Relaxed structures: V2MnSi6

In V2MnSi6, a fraction x of the Si atoms was replaced by Sn. Every composition used one cell of 9 atoms with 6 of these sites, and the atoms and the lattice relaxed.

V2MnSi6 (C222), spin-polarized, relaxed in PBEsol (GPAW):
{"group": "C222", "cell": {"a": 4.438, "b": 7.766, "c": 6.334}, "sites": [["Mn", "2a", 0, 0, 0], ["Si", "4g", 0, 0.3349, 0], ["Si", "8l", 0.2479, 0.418, 0.3322], ["V", "4k", 0.25, 0.25, 0.67]]}
